Relaxed structures: In2GaAl3N6

A uniaxial stress strained In2GaAl3N6 along [100]. Positive strain is tensile. Indices refer to the conventional cell of the ordered crystal (Cm). The atoms and the rest of the lattice relaxed, so that the only stress is the imposed one.

In2GaAl3N6 (Cm), -2.4% uniaxial strain along [100], relaxed in PBEsol (VASP):
{"group": "Cm", "cell": {"a": 11.719, "b": 3.265, "c": 7.783, "beta": 104.46}, "sites": [["Al", "2a", 0.053, 0, 0.6135], ["Al", "2a", 0.2823, 0.5, 0.5601], ["Al", "2a", 0.4453, 0, 0.8771], ["Ga", "2a", 0.3882, 0, 0.2842], ["In", "2a", 0.105, 0, 0.2334], ["In", "2a", 0.2266, 0.5, 0.9378], ["N", "2a", 0.061, 0.5, 0.7444], ["N", "2a", 0.1896, 0, 0.514], ["N", "2a", 0.2435, 0, 0.11], ["N", "2a", 0.3634, 0.5, 0.8023], ["N", "2a", 0.4062, 0.5, 0.4338], ["N", "2a", 0.4959, 0, 0.1294]]}

In2GaAl3N6 (Cm), -1.2% uniaxial strain along [100], relaxed in PBEsol (VASP):
{"group": "Cm", "cell": {"a": 11.863, "b": 3.255, "c": 7.757, "beta": 104.53}, "sites": [["Al", "2a", 0.0529, 0, 0.613], ["Al", "2a", 0.2824, 0.5, 0.5597], ["Al", "2a", 0.4452, 0, 0.8771], ["Ga", "2a", 0.3884, 0, 0.2836], ["In", "2a", 0.1056, 0, 0.2324], ["In", "2a", 0.2264, 0.5, 0.9363], ["N", "2a", 0.0608, 0.5, 0.7455], ["N", "2a", 0.1892, 0, 0.5145], ["N", "2a", 0.2438, 0, 0.1107], ["N", "2a", 0.363, 0.5, 0.8026], ["N", "2a", 0.4062, 0.5, 0.4346], ["N", "2a", 0.4959, 0, 0.1301]]}

In2GaAl3N6 (Cm), +1.2% uniaxial strain along [100], relaxed in PBEsol (VASP):
{"group": "Cm", "cell": {"a": 12.151, "b": 3.237, "c": 7.703, "beta": 104.72}, "sites": [["Al", "2a", 0.0526, 0, 0.6122], ["Al", "2a", 0.2825, 0.5, 0.5587], ["Al", "2a", 0.4451, 0, 0.877], ["Ga", "2a", 0.3887, 0, 0.2826], ["In", "2a", 0.1066, 0, 0.2302], ["In", "2a", 0.2263, 0.5, 0.9333], ["N", "2a", 0.0605, 0.5, 0.7476], ["N", "2a", 0.1886, 0, 0.5154], ["N", "2a", 0.2445, 0, 0.112], ["N", "2a", 0.3624, 0.5, 0.8031], ["N", "2a", 0.4062, 0.5, 0.4361], ["N", "2a", 0.4961, 0, 0.1317]]}

In2GaAl3N6 (Cm), +2.4% uniaxial strain along [100], relaxed in PBEsol (VASP):
{"group": "Cm", "cell": {"a": 12.295, "b": 3.23, "c": 7.674, "beta": 104.81}, "sites": [["Al", "2a", 0.0525, 0, 0.6119], ["Al", "2a", 0.2826, 0.5, 0.5582], ["Al", "2a", 0.445, 0, 0.877], ["Ga", "2a", 0.3888, 0, 0.282], ["In", "2a", 0.107, 0, 0.2292], ["In", "2a", 0.2262, 0.5, 0.9319], ["N", "2a", 0.0603, 0.5, 0.7486], ["N", "2a", 0.1885, 0, 0.516], ["N", "2a", 0.2447, 0, 0.1126], ["N", "2a", 0.3621, 0.5, 0.8034], ["N", "2a", 0.4061, 0.5, 0.4367], ["N", "2a", 0.4963, 0, 0.1325]]}

In2GaAl3N6 (Cm), +2.4% uniaxial strain along [100], other dimensions held, relaxed in PBEsol (VASP):
{"group": "Cm", "cell": {"a": 12.295, "b": 3.246, "c": 7.743, "beta": 104.96}, "sites": [["Al", "2a", 0.0525, 0, 0.612], ["Al", "2a", 0.2825, 0.5, 0.5587], ["Al", "2a", 0.4452, 0, 0.8771], ["Ga", "2a", 0.3888, 0, 0.2821], ["In", "2a", 0.1071, 0, 0.2294], ["In", "2a", 0.2264, 0.5, 0.9329], ["N", "2a", 0.0603, 0.5, 0.7483], ["N", "2a", 0.1882, 0, 0.5153], ["N", "2a", 0.2446, 0, 0.1122], ["N", "2a", 0.362, 0.5, 0.8033], ["N", "2a", 0.406, 0.5, 0.4365], ["N", "2a", 0.4962, 0, 0.1323]]}
